Relaxed structures: Ge9Si2C

In Ge9Si2C, one Si atom in 6 (site 2 of 2) was replaced by P, Sn or Bi. All runs used one cell of 36 atoms, in which the atoms and the lattice relaxed.

Ge9Si2C (P3m1), relaxed in HSE06:
{"group": "P3m1", "cell": {"a": 3.857, "c": 19.146}, "sites": [["C", "1a", 0, 0, 0.3102], ["Ge", "1a", 0, 0, 0.205], ["Ge", "1a", 0, 0, 0.6385], ["Ge", "1a", 0, 0, 0.9822], ["Ge", "1c", "2/3", "1/3", 0.0292], ["Ge", "1c", "2/3", "1/3", 0.1568], ["Ge", "1c", "2/3", "1/3", 0.3406], ["Ge", "1c", "2/3", "1/3", 0.4698], ["Ge", "1c", "2/3", "1/3", 0.685], ["Ge", "1c", "2/3", "1/3", 0.8135], ["Si", "1a", 0, 0, 0.5126], ["Si", "1a", 0, 0, 0.8566]]}

Ge9Si2C (P3m1), relaxed in HSE12:
{"group": "P3m1", "cell": {"a": 3.847, "c": 19.107}, "sites": [["C", "1a", 0, 0, 0.3101], ["Ge", "1a", 0, 0, 0.2049], ["Ge", "1a", 0, 0, 0.6385], ["Ge", "1a", 0, 0, 0.9823], ["Ge", "1c", "2/3", "1/3", 0.0291], ["Ge", "1c", "2/3", "1/3", 0.1568], ["Ge", "1c", "2/3", "1/3", 0.3407], ["Ge", "1c", "2/3", "1/3", 0.4698], ["Ge", "1c", "2/3", "1/3", 0.6851], ["Ge", "1c", "2/3", "1/3", 0.8135], ["Si", "1a", 0, 0, 0.5127], ["Si", "1a", 0, 0, 0.8566]]}

P substituting for Si (site 2 of 2) in Ge9Si2C (P3m1), 1 in 6, relaxed in r2SCAN:
{"group": "P31m", "cell": {"a": 6.683, "c": 19.09}, "sites": [["C", "1a", 0, 0, 0.6899], ["C", "2b", "1/3", "2/3", 0.6885], ["Ge", "1a", 0, 0, 0.0165], ["Ge", "1a", 0, 0, 0.3608], ["Ge", "1a", 0, 0, 0.7957], ["Ge", "2b", "1/3", "2/3", 0.0172], ["Ge", "2b", "1/3", "2/3", 0.3611], ["Ge", "2b", "1/3", "2/3", 0.7945], ["Ge", "3c", 0, 0.6652, 0.3148], ["Ge", "3c", 0, 0.6659, 0.8423], ["Ge", "3c", 0, 0.6661, 0.9703], ["Ge", "3c", 0, 0.6678, 0.1859], ["Ge", "3c", 0, 0.6681, 0.5325], ["Ge", "3c", 0, 0.6707, 0.6629], ["P", "1a", 0, 0, 0.4867], ["Si", "1a", 0, 0, 0.1424], ["Si", "2b", "1/3", "2/3", 0.1432], ["Si", "2b", "1/3", "2/3", 0.4862]]}

P substituting for Si (site 2 of 2) in Ge9Si2C (P3m1), 1 in 6, relaxed in PBEsol:
{"group": "P31m", "cell": {"a": 6.671, "c": 19.076}, "sites": [["C", "1a", 0, 0, 0.6894], ["C", "2b", "1/3", "2/3", 0.6878], ["Ge", "1a", 0, 0, 0.0164], ["Ge", "1a", 0, 0, 0.3614], ["Ge", "1a", 0, 0, 0.7949], ["Ge", "2b", "1/3", "2/3", 0.0174], ["Ge", "2b", "1/3", "2/3", 0.3615], ["Ge", "2b", "1/3", "2/3", 0.7935], ["Ge", "3c", 0, 0.6654, 0.3149], ["Ge", "3c", 0, 0.6657, 0.842], ["Ge", "3c", 0, 0.6659, 0.9699], ["Ge", "3c", 0, 0.6679, 0.1861], ["Ge", "3c", 0, 0.6685, 0.533], ["Ge", "3c", 0, 0.6706, 0.6635], ["P", "1a", 0, 0, 0.487], ["Si", "1a", 0, 0, 0.1422], ["Si", "2b", "1/3", "2/3", 0.1433], ["Si", "2b", "1/3", "2/3", 0.4865]]}

P substituting for Si (site 2 of 2) in Ge9Si2C (P3m1), 1 in 6, relaxed in HSE06:
{"group": "P31m", "cell": {"a": 6.689, "c": 19.094}, "sites": [["C", "1a", 0, 0, 0.6898], ["C", "2b", "1/3", "2/3", 0.6884], ["Ge", "1a", 0, 0, 0.0162], ["Ge", "1a", 0, 0, 0.3611], ["Ge", "1a", 0, 0, 0.7957], ["Ge", "2b", "1/3", "2/3", 0.0171], ["Ge", "2b", "1/3", "2/3", 0.3612], ["Ge", "2b", "1/3", "2/3", 0.7944], ["Ge", "3c", 0, 0.6653, 0.3149], ["Ge", "3c", 0, 0.6658, 0.8419], ["Ge", "3c", 0, 0.666, 0.9703], ["Ge", "3c", 0, 0.6679, 0.1858], ["Ge", "3c", 0, 0.6686, 0.5327], ["Ge", "3c", 0, 0.6707, 0.6635], ["P", "1a", 0, 0, 0.4868], ["Si", "1a", 0, 0, 0.1421], ["Si", "2b", "1/3", "2/3", 0.1432], ["Si", "2b", "1/3", "2/3", 0.4863]]}

P substituting for Si (site 2 of 2) in Ge9Si2C (P3m1), 1 in 6, relaxed in HSE12:
{"group": "P31m", "cell": {"a": 6.675, "c": 19.052}, "sites": [["C", "1a", 0, 0, 0.3102], ["C", "2b", "1/3", "2/3", 0.3117], ["Ge", "1a", 0, 0, 0.2044], ["Ge", "1a", 0, 0, 0.6388], ["Ge", "1a", 0, 0, 0.9839], ["Ge", "2b", "1/3", "2/3", 0.2056], ["Ge", "2b", "1/3", "2/3", 0.6388], ["Ge", "2b", "1/3", "2/3", 0.983], ["Ge", "3c", 0, 0.3294, 0.3366], ["Ge", "3c", 0, 0.3314, 0.4673], ["Ge", "3c", 0, 0.3321, 0.8141], ["Ge", "3c", 0, 0.334, 0.0298], ["Ge", "3c", 0, 0.3342, 0.1581], ["Ge", "3c", 0, 0.3346, 0.6851], ["P", "1a", 0, 0, 0.5131], ["Si", "1a", 0, 0, 0.8579], ["Si", "2b", "1/3", "2/3", 0.5136], ["Si", "2b", "1/3", "2/3", 0.8568]]}

Sn substituting for Si (site 2 of 2) in Ge9Si2C (P3m1), 1 in 6, relaxed in r2SCAN:
{"group": "P31m", "cell": {"a": 6.719, "c": 19.241}, "sites": [["C", "1a", 0, 0, 0.6898], ["C", "2b", "1/3", "2/3", 0.6925], ["Ge", "1a", 0, 0, 0.0183], ["Ge", "1a", 0, 0, 0.3529], ["Ge", "1a", 0, 0, 0.7946], ["Ge", "2b", "1/3", "2/3", 0.0164], ["Ge", "2b", "1/3", "2/3", 0.361], ["Ge", "2b", "1/3", "2/3", 0.7969], ["Ge", "3c", 0, 0.6423, 0.5339], ["Ge", "3c", 0, 0.6601, 0.662], ["Ge", "3c", 0, 0.6627, 0.3125], ["Ge", "3c", 0, 0.6641, 0.1846], ["Ge", "3c", 0, 0.668, 0.9708], ["Ge", "3c", 0, 0.6681, 0.8438], ["Si", "1a", 0, 0, 0.1436], ["Si", "2b", "1/3", "2/3", 0.1414], ["Si", "2b", "1/3", "2/3", 0.4871], ["Sn", "1a", 0, 0, 0.4878]]}

Sn substituting for Si (site 2 of 2) in Ge9Si2C (P3m1), 1 in 6, relaxed in PBEsol:
{"group": "P31m", "cell": {"a": 6.705, "c": 19.234}, "sites": [["C", "1a", 0, 0, 0.6889], ["C", "2b", "1/3", "2/3", 0.6919], ["Ge", "1a", 0, 0, 0.0186], ["Ge", "1a", 0, 0, 0.3533], ["Ge", "1a", 0, 0, 0.7933], ["Ge", "2b", "1/3", "2/3", 0.0164], ["Ge", "2b", "1/3", "2/3", 0.3615], ["Ge", "2b", "1/3", "2/3", 0.7959], ["Ge", "3c", 0, 0.3316, 0.8435], ["Ge", "3c", 0, 0.3317, 0.9703], ["Ge", "3c", 0, 0.3361, 0.1847], ["Ge", "3c", 0, 0.3376, 0.3124], ["Ge", "3c", 0, 0.3395, 0.6629], ["Ge", "3c", 0, 0.358, 0.5347], ["Si", "1a", 0, 0, 0.1438], ["Si", "2b", "1/3", "2/3", 0.1411], ["Si", "2b", "1/3", "2/3", 0.4872], ["Sn", "1a", 0, 0, 0.4882]]}

Sn substituting for Si (site 2 of 2) in Ge9Si2C (P3m1), 1 in 6, relaxed in HSE06:
{"group": "P31m", "cell": {"a": 6.72, "c": 19.257}, "sites": [["C", "1a", 0, 0, 0.69], ["C", "2b", "1/3", "2/3", 0.6926], ["Ge", "1a", 0, 0, 0.0184], ["Ge", "1a", 0, 0, 0.3526], ["Ge", "1a", 0, 0, 0.7948], ["Ge", "2b", "1/3", "2/3", 0.0164], ["Ge", "2b", "1/3", "2/3", 0.3611], ["Ge", "2b", "1/3", "2/3", 0.797], ["Ge", "3c", 0, 0.6431, 0.5336], ["Ge", "3c", 0, 0.6606, 0.6617], ["Ge", "3c", 0, 0.6625, 0.3126], ["Ge", "3c", 0, 0.664, 0.1846], ["Ge", "3c", 0, 0.6681, 0.9709], ["Ge", "3c", 0, 0.6681, 0.8438], ["Si", "1a", 0, 0, 0.1438], ["Si", "2b", "1/3", "2/3", 0.1414], ["Si", "2b", "1/3", "2/3", 0.4872], ["Sn", "1a", 0, 0, 0.4874]]}

Sn substituting for Si (site 2 of 2) in Ge9Si2C (P3m1), 1 in 6, relaxed in HSE12:
{"group": "P31m", "cell": {"a": 6.704, "c": 19.218}, "sites": [["C", "1a", 0, 0, 0.3098], ["C", "2b", "1/3", "2/3", 0.3073], ["Ge", "1a", 0, 0, 0.2049], ["Ge", "1a", 0, 0, 0.6475], ["Ge", "1a", 0, 0, 0.9817], ["Ge", "2b", "1/3", "2/3", 0.2028], ["Ge", "2b", "1/3", "2/3", 0.639], ["Ge", "2b", "1/3", "2/3", 0.9836], ["Ge", "3c", 0, 0.3319, 0.1561], ["Ge", "3c", 0, 0.332, 0.029], ["Ge", "3c", 0, 0.336, 0.8154], ["Ge", "3c", 0, 0.3375, 0.6874], ["Ge", "3c", 0, 0.3393, 0.3385], ["Ge", "3c", 0, 0.3566, 0.4665], ["Si", "1a", 0, 0, 0.8562], ["Si", "2b", "1/3", "2/3", 0.5129], ["Si", "2b", "1/3", "2/3", 0.8586], ["Sn", "1a", 0, 0, 0.5128]]}

Bi substituting for Si (site 2 of 2) in Ge9Si2C (P3m1), 1 in 6, relaxed in r2SCAN:
{"group": "P31m", "cell": {"a": 6.742, "c": 19.259}, "sites": [["Bi", "1a", 0, 0, 0.51], ["C", "1a", 0, 0, 0.3109], ["C", "2b", "1/3", "2/3", 0.3069], ["Ge", "1a", 0, 0, 0.2053], ["Ge", "1a", 0, 0, 0.6508], ["Ge", "1a", 0, 0, 0.9827], ["Ge", "2b", "1/3", "2/3", 0.2021], ["Ge", "2b", "1/3", "2/3", 0.6404], ["Ge", "2b", "1/3", "2/3", 0.9846], ["Ge", "3c", 0, 0.3312, 0.1567], ["Ge", "3c", 0, 0.332, 0.0295], ["Ge", "3c", 0, 0.3358, 0.8169], ["Ge", "3c", 0, 0.3391, 0.6888], ["Ge", "3c", 0, 0.3438, 0.3342], ["Ge", "3c", 0, 0.3747, 0.4626], ["Si", "1a", 0, 0, 0.8574], ["Si", "2b", "1/3", "2/3", 0.5148], ["Si", "2b", "1/3", "2/3", 0.8597]]}

Bi substituting for Si (site 2 of 2) in Ge9Si2C (P3m1), 1 in 6, relaxed in PBEsol:
{"group": "P31m", "cell": {"a": 6.728, "c": 19.247}, "sites": [["Bi", "1a", 0, 0, 0.4899], ["C", "1a", 0, 0, 0.6884], ["C", "2b", "1/3", "2/3", 0.6926], ["Ge", "1a", 0, 0, 0.0177], ["Ge", "1a", 0, 0, 0.3491], ["Ge", "1a", 0, 0, 0.7936], ["Ge", "2b", "1/3", "2/3", 0.0153], ["Ge", "2b", "1/3", "2/3", 0.36], ["Ge", "2b", "1/3", "2/3", 0.7971], ["Ge", "3c", 0, 0.6255, 0.5382], ["Ge", "3c", 0, 0.6579, 0.6668], ["Ge", "3c", 0, 0.6603, 0.3112], ["Ge", "3c", 0, 0.6639, 0.1832], ["Ge", "3c", 0, 0.6684, 0.9701], ["Ge", "3c", 0, 0.6691, 0.843], ["Si", "1a", 0, 0, 0.1429], ["Si", "2b", "1/3", "2/3", 0.1401], ["Si", "2b", "1/3", "2/3", 0.4854]]}

Bi substituting for Si (site 2 of 2) in Ge9Si2C (P3m1), 1 in 6, relaxed in HSE06:
{"group": "P31m", "cell": {"a": 6.745, "c": 19.267}, "sites": [["Bi", "1a", 0, 0, 0.5106], ["C", "1a", 0, 0, 0.3108], ["C", "2b", "1/3", "2/3", 0.307], ["Ge", "1a", 0, 0, 0.2052], ["Ge", "1a", 0, 0, 0.6509], ["Ge", "1a", 0, 0, 0.9828], ["Ge", "2b", "1/3", "2/3", 0.2022], ["Ge", "2b", "1/3", "2/3", 0.6402], ["Ge", "2b", "1/3", "2/3", 0.9847], ["Ge", "3c", 0, 0.3313, 0.157], ["Ge", "3c", 0, 0.3319, 0.0296], ["Ge", "3c", 0, 0.3358, 0.817], ["Ge", "3c", 0, 0.3395, 0.6888], ["Ge", "3c", 0, 0.3422, 0.3337], ["Ge", "3c", 0, 0.3726, 0.4625], ["Si", "1a", 0, 0, 0.8574], ["Si", "2b", "1/3", "2/3", 0.5146], ["Si", "2b", "1/3", "2/3", 0.8598]]}

Bi substituting for Si (site 2 of 2) in Ge9Si2C (P3m1), 1 in 6, relaxed in HSE12:
{"group": "P31m", "cell": {"a": 6.731, "c": 19.223}, "sites": [["Bi", "1a", 0, 0, 0.4895], ["C", "1a", 0, 0, 0.6892], ["C", "2b", "1/3", "2/3", 0.6929], ["Ge", "1a", 0, 0, 0.0171], ["Ge", "1a", 0, 0, 0.3493], ["Ge", "1a", 0, 0, 0.7949], ["Ge", "2b", "1/3", "2/3", 0.0152], ["Ge", "2b", "1/3", "2/3", 0.3598], ["Ge", "2b", "1/3", "2/3", 0.7978], ["Ge", "3c", 0, 0.6276, 0.5375], ["Ge", "3c", 0, 0.6577, 0.6662], ["Ge", "3c", 0, 0.6607, 0.3113], ["Ge", "3c", 0, 0.6642, 0.1831], ["Ge", "3c", 0, 0.668, 0.9704], ["Ge", "3c", 0, 0.6686, 0.843], ["Si", "1a", 0, 0, 0.1426], ["Si", "2b", "1/3", "2/3", 0.1403], ["Si", "2b", "1/3", "2/3", 0.4854]]}
